Crystal record: Ru2PtNiAl4 (R-3m)

This crystal was modelled from Ru2CoNiAl4 (R-3m; itself made from RuNiAl2 by substitution) by replacing Co by Pt.

PBEsol: plane-wave DFT (GPAW), gave the structure
PET-OMat-S: machine-learned potential, relaxed for itself
PBE: plane-wave DFT (VASP), relaxed for itself

Computing times, on virtual CPUs of a shared server
Method | k-points | One run
PBEsol (GPAW) | 10×10×10 | 4 min on 8 CPUs
PBE (VASP) | 10×10×10 | not given
revTPSS (VASP) | 10×10×10 | not given
PET-OMat-S | n/a | under 1 s on 1 CPU
One run is the wall time to compute the 8-atom cell from scratch, at fixed geometry with those k-points, plus any analysis of its bands, orbitals and charges, which differs between methods.

The density of states is a broadened average over interpolated bands, and can be 20% or more from the value at the Fermi level itself. The properties listed below are for a state with no moment on Ni.

The crystal is trigonal (R-3m). Its primitive cell in fractional coordinates:
a, b, c = 4.194, 4.194, 7.269 Å; α, β, γ = 106.77°, 106.77°, 60°
Al 0.1216 0.1216 0.3649
Al 0.3723 0.3723 0.117
Al 0.6277 0.6277 0.883
Al 0.8784 0.8784 0.6351
Pt 0.5 0.5 0.5
Ni 0 0 0
Ru 0.2502 0.2502 0.7507
Ru 0.7498 0.7498 0.2493

Method | Formation energy (eV/atom) | Volume per atom (Å³) | Bulk modulus (GPa) | Density of states at E_F (states/eV per atom)
PBEsol | −0.765 | 13.05 | n/a | 0.38
PET-OMat-S | −0.779 | 13.34 | 186 | n/a
PBE | −0.775 | 13.37 | n/a | 0.39

It has no band gap in PBEsol.

At 0 K, PET-OMat-S finds no imaginary vibration in a supercell of 32 atoms.